Relaxed structures: Pd2Se3

One point defect at a time was put into Pd2Se3: Pd-on-Se antisite; Pd vacancy; Se-on-Pd antisite. The perfect cell has 30 atoms. Its lattice was held, and the atoms relaxed.

Pd2Se3 (R-3c), relaxed in PBEsol:
{"group": "R-3c", "cell": {"a": 6.466, "c": 16.415}, "sites": [["Pd", "12c", 0, 0, 0.151], ["Se", "18e", 0, 0.3037, 0.25]]}

A neutral Pd-on-Se antisite in Pd2Se3 (R-3c), 30-atom cell, relaxed in PBEsol:
30
Lattice="-6.4662 0 0 3.2331 -5.5999 0 0 0 16.4154" pbc="T T T"
Pd -3.193 -1.847 0.255
Se 2.016 -3.74 1.339
Se -0.935 -5.409 1.367
Se -0.928 -2.014 1.404
Pd -3.164 -5.58 2.517
Pd 0.094 -3.729 2.999
Se -2.112 -3.807 4.136
Se -5.367 -1.717 4.095
Se -1.91 -0.069 4.141
Pd -3.1 -1.869 5.357
Pd -6.402 -0.024 5.619
Se -4.307 -3.687 6.733
Se -4.265 -0.262 6.822
Pd -1.007 -1.361 7.618
Pd -0.085 -3.89 7.92
Pd -3.431 -2.052 8.419
Se 0.744 -2.019 9.361
Se -2.065 -3.811 9.473
Se -2.274 -0.053 9.469
Pd -0.085 -0.03 10.684
Pd -0.067 -3.733 11.067
Se -1.299 -5.589 12.246
Se 2.16 -3.857 12.239
Se -1.005 -1.723 12.313
Pd -3.273 -1.839 13.388
Pd 3.2 -5.565 13.887
Se -2.249 -3.533 15.011
Se -5.2 -1.804 15.044
Se -2.26 -0.146 15.024
Pd 0.014 -3.697 16.141

A neutral Pd vacancy in Pd2Se3 (R-3c), 30-atom cell, relaxed in PBEsol:
29
Lattice="-6.4662 0 0 3.2331 -5.5999 0 0 0 16.4154" pbc="T T T"
Pd -3.233 -1.867 0.189
Se -0.962 -5.423 1.351
Se 1.944 -3.722 1.351
Se -0.982 -2.055 1.351
Pd 0 0 2.484
Pd 0 -3.733 3.019
Se -2.269 -3.906 4.152
Se -5.481 -1.682 4.152
Se -1.949 -0.012 4.152
Pd -3.233 -1.867 5.318
Pd 0 0 5.813
Se -4.213 -3.577 6.97
Se -1.261 -1.86 6.97
Se -4.224 -0.162 6.97
Pd 0 -3.733 8.147
Pd -3.233 -1.867 8.591
Se 1.1 -5.466 9.667
Se -2.05 -3.819 9.667
Se 0.951 -1.914 9.667
Pd 0 -3.733 11.199
Se -4.094 -3.799 12.098
Se -1.129 -1.646 12.098
Se -4.476 -0.155 12.098
Pd -3.233 -1.867 13.411
Pd 0 0 13.635
Se -2.279 -3.632 14.976
Se -5.239 -1.81 14.976
Se -2.181 -0.158 14.976
Pd 0 -3.733 16.097

A neutral Se-on-Pd antisite in Pd2Se3 (R-3c), 30-atom cell, relaxed in PBEsol:
30
Lattice="-6.4662 0 0 3.2331 -5.5999 0 0 0 16.4154" pbc="T T T"
Pd -3.233 -1.867 0.283
Se -0.986 -5.449 1.382
Se 1.979 -3.729 1.382
Se -0.993 -2.022 1.382
Pd 0 0 2.465
Pd 0 -3.733 2.977
Se -2.247 -3.889 4.065
Se -5.478 -1.71 4.065
Se -1.975 -0.001 4.065
Pd -3.233 -1.867 5.157
Pd 0 0 5.668
Se -4.205 -3.578 6.763
Se -1.265 -1.853 6.763
Se -4.229 -0.169 6.763
Pd 0 -3.733 7.833
Pd -3.233 -1.867 8.392
Se 0.843 -5.411 9.523
Se -1.874 -3.624 9.523
Se 1.031 -2.165 9.523
Se 0 0 10.637
Pd 0 -3.733 11.264
Se -1.247 -5.565 12.444
Se 2.21 -3.898 12.444
Se -0.963 -1.737 12.444
Pd -3.233 -1.867 13.476
Pd 0 0 14.021
Se -2.236 -3.57 15.105
Se -5.207 -1.878 15.105
Se -2.256 -0.152 15.105
Pd 0 -3.733 16.213
